Relaxed structures: GaAlAs2

In GaAlAs2, every Ga atom was replaced by B or In. Each began in the structure of GaAlAs2, and the atoms and the lattice relaxed within its symmetry.

GaAlAs2 (P3m1), relaxed in r2SCAN+D3(BJ)-ATM:
{"group": "P3m1", "cell": {"a": 3.984, "c": 19.7}, "sites": [["Al", "1a", 0, 0, 0.4999], ["Al", "1a", 0, 0, 0.8334], ["Al", "1c", "2/3", "1/3", 0.6667], ["As", "1a", 0, 0, 0.2915], ["As", "1a", 0, 0, 0.6246], ["As", "1a", 0, 0, 0.9582], ["As", "1c", "2/3", "1/3", 0.125], ["As", "1c", "2/3", "1/3", 0.4582], ["As", "1c", "2/3", "1/3", 0.7914], ["Ga", "1a", 0, 0, 0.1669], ["Ga", "1c", "2/3", "1/3", 0.0005], ["Ga", "1c", "2/3", "1/3", 0.3336]]}

BAlAs2 (P3m1), relaxed in HSE06:
{"group": "P3m1", "cell": {"a": 3.663, "c": 18.637}, "sites": [["Al", "1a", 0, 0, 0.4831], ["Al", "1a", 0, 0, 0.8527], ["Al", "1c", "2/3", "1/3", 0.6677], ["As", "1a", 0, 0, 0.2814], ["As", "1a", 0, 0, 0.6132], ["As", "1a", 0, 0, 0.9854], ["As", "1c", "2/3", "1/3", 0.1334], ["As", "1c", "2/3", "1/3", 0.4285], ["As", "1c", "2/3", "1/3", 0.7979], ["B", "1a", 0, 0, 0.169], ["B", "1c", "2/3", "1/3", 0.0209], ["B", "1c", "2/3", "1/3", 0.3168]]}

BAlAs2 (P3m1), relaxed in PBEsol:
{"group": "P3m1", "cell": {"a": 3.655, "c": 18.631}, "sites": [["Al", "1a", 0, 0, 0.4831], ["Al", "1a", 0, 0, 0.8534], ["Al", "1c", "2/3", "1/3", 0.6681], ["As", "1a", 0, 0, 0.2811], ["As", "1a", 0, 0, 0.6128], ["As", "1a", 0, 0, 0.9861], ["As", "1c", "2/3", "1/3", 0.1337], ["As", "1c", "2/3", "1/3", 0.4277], ["As", "1c", "2/3", "1/3", 0.798], ["B", "1a", 0, 0, 0.1688], ["B", "1c", "2/3", "1/3", 0.0212], ["B", "1c", "2/3", "1/3", 0.3161]]}

BAlAs2 (P3m1), relaxed in r2SCAN:
{"group": "P3m1", "cell": {"a": 3.675, "c": 18.638}, "sites": [["Al", "1a", 0, 0, 0.4836], ["Al", "1a", 0, 0, 0.8517], ["Al", "1c", "2/3", "1/3", 0.6675], ["As", "1a", 0, 0, 0.2817], ["As", "1a", 0, 0, 0.6135], ["As", "1a", 0, 0, 0.9844], ["As", "1c", "2/3", "1/3", 0.1331], ["As", "1c", "2/3", "1/3", 0.4296], ["As", "1c", "2/3", "1/3", 0.7976], ["B", "1a", 0, 0, 0.1692], ["B", "1c", "2/3", "1/3", 0.0204], ["B", "1c", "2/3", "1/3", 0.3177]]}

BAlAs2 (P3m1), relaxed in r2SCAN+D3(BJ)-ATM:
{"group": "P3m1", "cell": {"a": 3.661, "c": 18.586}, "sites": [["Al", "1a", 0, 0, 0.4837], ["Al", "1a", 0, 0, 0.8518], ["Al", "1c", "2/3", "1/3", 0.6676], ["As", "1a", 0, 0, 0.2817], ["As", "1a", 0, 0, 0.6135], ["As", "1a", 0, 0, 0.9844], ["As", "1c", "2/3", "1/3", 0.1331], ["As", "1c", "2/3", "1/3", 0.4295], ["As", "1c", "2/3", "1/3", 0.7975], ["B", "1a", 0, 0, 0.1692], ["B", "1c", "2/3", "1/3", 0.0204], ["B", "1c", "2/3", "1/3", 0.3176]]}

InAlAs2 (P3m1), relaxed in HSE06:
{"group": "P3m1", "cell": {"a": 4.156, "c": 20.556}, "sites": [["Al", "1a", 0, 0, 0.5089], ["Al", "1a", 0, 0, 0.8244], ["Al", "1c", "2/3", "1/3", 0.6669], ["As", "1a", 0, 0, 0.2954], ["As", "1a", 0, 0, 0.6294], ["As", "1a", 0, 0, 0.944], ["As", "1c", "2/3", "1/3", 0.1198], ["As", "1c", "2/3", "1/3", 0.472], ["As", "1c", "2/3", "1/3", 0.7872], ["In", "1a", 0, 0, 0.1673], ["In", "1c", "2/3", "1/3", 0.3431], ["In", "1c", "2/3", "1/3", 0.9917]]}

InAlAs2 (P3m1), relaxed in PBEsol:
{"group": "P3m1", "cell": {"a": 4.144, "c": 20.507}, "sites": [["Al", "1a", 0, 0, 0.5087], ["Al", "1a", 0, 0, 0.8243], ["Al", "1c", "2/3", "1/3", 0.6667], ["As", "1a", 0, 0, 0.2954], ["As", "1a", 0, 0, 0.6293], ["As", "1a", 0, 0, 0.9441], ["As", "1c", "2/3", "1/3", 0.1198], ["As", "1c", "2/3", "1/3", 0.4719], ["As", "1c", "2/3", "1/3", 0.7873], ["In", "1a", 0, 0, 0.1674], ["In", "1c", "2/3", "1/3", 0.3432], ["In", "1c", "2/3", "1/3", 0.9919]]}

InAlAs2 (P3m1), relaxed in r2SCAN:
{"group": "P3m1", "cell": {"a": 4.152, "c": 20.575}, "sites": [["Al", "1a", 0, 0, 0.509], ["Al", "1a", 0, 0, 0.8244], ["Al", "1c", "2/3", "1/3", 0.667], ["As", "1a", 0, 0, 0.2953], ["As", "1a", 0, 0, 0.6293], ["As", "1a", 0, 0, 0.9438], ["As", "1c", "2/3", "1/3", 0.1197], ["As", "1c", "2/3", "1/3", 0.4721], ["As", "1c", "2/3", "1/3", 0.7872], ["In", "1a", 0, 0, 0.1673], ["In", "1c", "2/3", "1/3", 0.3432], ["In", "1c", "2/3", "1/3", 0.9918]]}

InAlAs2 (P3m1), relaxed in r2SCAN+D3(BJ)-ATM:
{"group": "P3m1", "cell": {"a": 4.136, "c": 20.503}, "sites": [["Al", "1a", 0, 0, 0.509], ["Al", "1a", 0, 0, 0.8243], ["Al", "1c", "2/3", "1/3", 0.6669], ["As", "1a", 0, 0, 0.2953], ["As", "1a", 0, 0, 0.6293], ["As", "1a", 0, 0, 0.9437], ["As", "1c", "2/3", "1/3", 0.1196], ["As", "1c", "2/3", "1/3", 0.4721], ["As", "1c", "2/3", "1/3", 0.7871], ["In", "1a", 0, 0, 0.1674], ["In", "1c", "2/3", "1/3", 0.3434], ["In", "1c", "2/3", "1/3", 0.9918]]}

InAlAs2 (P3m1), held on the lattice of GaAlAs2, relaxed in HSE06:
{"group": "P3m1", "cell": {"a": 4.008, "c": 19.79}, "sites": [["Al", "1a", 0, 0, 0.5089], ["Al", "1a", 0, 0, 0.8229], ["Al", "1c", "2/3", "1/3", 0.6663], ["As", "1a", 0, 0, 0.2957], ["As", "1a", 0, 0, 0.6297], ["As", "1a", 0, 0, 0.9428], ["As", "1c", "2/3", "1/3", 0.1194], ["As", "1c", "2/3", "1/3", 0.4732], ["As", "1c", "2/3", "1/3", 0.787], ["In", "1a", 0, 0, 0.1679], ["In", "1c", "2/3", "1/3", 0.3445], ["In", "1c", "2/3", "1/3", 0.9917]]}

InAlAs2 (P3m1), held on the lattice of GaAlAs2, relaxed in PBEsol:
{"group": "P3m1", "cell": {"a": 3.995, "c": 19.745}, "sites": [["Al", "1a", 0, 0, 0.5088], ["Al", "1a", 0, 0, 0.8227], ["Al", "1c", "2/3", "1/3", 0.6661], ["As", "1a", 0, 0, 0.2957], ["As", "1a", 0, 0, 0.6297], ["As", "1a", 0, 0, 0.9427], ["As", "1c", "2/3", "1/3", 0.1194], ["As", "1c", "2/3", "1/3", 0.4732], ["As", "1c", "2/3", "1/3", 0.787], ["In", "1a", 0, 0, 0.1681], ["In", "1c", "2/3", "1/3", 0.3447], ["In", "1c", "2/3", "1/3", 0.9919]]}

InAlAs2 (P3m1), held on the lattice of GaAlAs2, relaxed in r2SCAN:
{"group": "P3m1", "cell": {"a": 3.999, "c": 19.772}, "sites": [["Al", "1a", 0, 0, 0.509], ["Al", "1a", 0, 0, 0.8229], ["Al", "1c", "2/3", "1/3", 0.6663], ["As", "1a", 0, 0, 0.2956], ["As", "1a", 0, 0, 0.6296], ["As", "1a", 0, 0, 0.9425], ["As", "1c", "2/3", "1/3", 0.1193], ["As", "1c", "2/3", "1/3", 0.4733], ["As", "1c", "2/3", "1/3", 0.7869], ["In", "1a", 0, 0, 0.1681], ["In", "1c", "2/3", "1/3", 0.3447], ["In", "1c", "2/3", "1/3", 0.9918]]}

InAlAs2 (P3m1), held on the lattice of GaAlAs2, relaxed in r2SCAN+D3(BJ)-ATM:
{"group": "P3m1", "cell": {"a": 3.984, "c": 19.701}, "sites": [["Al", "1a", 0, 0, 0.509], ["Al", "1a", 0, 0, 0.8227], ["Al", "1c", "2/3", "1/3", 0.6663], ["As", "1a", 0, 0, 0.2957], ["As", "1a", 0, 0, 0.6297], ["As", "1a", 0, 0, 0.9423], ["As", "1c", "2/3", "1/3", 0.1192], ["As", "1c", "2/3", "1/3", 0.4734], ["As", "1c", "2/3", "1/3", 0.7869], ["In", "1a", 0, 0, 0.1681], ["In", "1c", "2/3", "1/3", 0.3449], ["In", "1c", "2/3", "1/3", 0.9917]]}
